Relaxed structures: In2NP

In In2NP, every P atom was replaced by As or Sb. Each began in the structure of In2NP, and the atoms and the lattice relaxed within its symmetry.

In2NP (P-4m2), relaxed in vdW-DF-C09 (SIESTA):
{"group": "P-4m2", "cell": {"a": 3.882, "c": 5.463}, "sites": [["In", "2g", 0, 0.5, 0.209], ["N", "1b", 0.5, 0.5, 0], ["P", "1d", 0, 0, 0.5]]}

In2NSb (P-4m2), relaxed in vdW-DF-C09 (SIESTA):
{"group": "P-4m2", "cell": {"a": 3.926, "c": 6.317}, "sites": [["In", "2g", 0, 0.5, 0.1756], ["N", "1b", 0.5, 0.5, 0], ["Sb", "1d", 0, 0, 0.5]]}

In2NAs (P-4m2), held on the lattice of In2NP, relaxed in PBEsol (VASP):
{"group": "P-4m2", "cell": {"a": 3.847, "c": 5.412}, "sites": [["As", "1d", 0, 0, 0.5], ["In", "2g", 0, 0.5, 0.1977], ["N", "1b", 0.5, 0.5, 0]]}

In2NAs (P-4m2), held on the lattice of In2NP, relaxed in r2SCAN (VASP):
{"group": "P-4m2", "cell": {"a": 3.866, "c": 5.426}, "sites": [["As", "1d", 0, 0, 0.5], ["In", "2g", 0, 0.5, 0.1991], ["N", "1b", 0.5, 0.5, 0]]}
